Relaxed structures: PtSn2

In PtSn2, one Sn atom in 16 was replaced by Mn or Fe. All runs used one cell of 24 atoms, in which the atoms and the lattice relaxed.

Mn substituting for Sn in PtSn2 (Fm-3m), 1 in 16, spin-polarized, relaxed in r2SCAN (VASP):
{"group": "F-43m", "cell": {"a": 12.884}, "sites": [["Mn", "4a", 0, 0, 0], ["Pt", "16e", 0.1236, 0.1236, 0.6236], ["Pt", "16e", 0.1248, 0.1248, 0.1248], ["Sn", "4b", 0, 0, 0.5], ["Sn", "4c", 0.25, 0.25, 0.25], ["Sn", "4d", 0.25, 0.25, 0.75], ["Sn", "24f", 0, 0, 0.2433], ["Sn", "24g", 0.0004, 0.25, 0.25]]}

Mn substituting for Sn in PtSn2 (Fm-3m), 1 in 16, spin-polarized, relaxed in PBEsol (VASP):
{"group": "F-43m", "cell": {"a": 12.82}, "sites": [["Mn", "4a", 0, 0, 0], ["Pt", "16e", 0.1236, 0.1236, 0.6236], ["Pt", "16e", 0.1244, 0.1244, 0.1244], ["Sn", "4b", 0, 0, 0.5], ["Sn", "4c", 0.25, 0.25, 0.25], ["Sn", "4d", 0.25, 0.25, 0.75], ["Sn", "24f", 0, 0, 0.2428], ["Sn", "24g", 0.0003, 0.25, 0.25]]}

Fe substituting for Sn in PtSn2 (Fm-3m), 1 in 16, spin-polarized, relaxed in r2SCAN (VASP):
{"group": "F-43m", "cell": {"a": 12.87}, "sites": [["Fe", "4a", 0, 0, 0], ["Pt", "16e", 0.1229, 0.1229, 0.1229], ["Pt", "16e", 0.1234, 0.1234, 0.6234], ["Sn", "4b", 0, 0, 0.5], ["Sn", "4c", 0.25, 0.25, 0.25], ["Sn", "4d", 0.25, 0.25, 0.75], ["Sn", "24f", 0, 0, 0.2431], ["Sn", "24g", 0.0004, 0.25, 0.25]]}

Fe substituting for Sn in PtSn2 (Fm-3m), 1 in 16, spin-polarized, relaxed in PBEsol (VASP):
{"group": "F-43m", "cell": {"a": 12.809}, "sites": [["Fe", "4a", 0, 0, 0], ["Pt", "16e", 0.1234, 0.1234, 0.1234], ["Pt", "16e", 0.1235, 0.1235, 0.6235], ["Sn", "4b", 0, 0, 0.5], ["Sn", "4c", 0.25, 0.25, 0.25], ["Sn", "4d", 0.25, 0.25, 0.75], ["Sn", "24f", 0, 0, 0.2421], ["Sn", "24g", 0.0003, 0.25, 0.25]]}
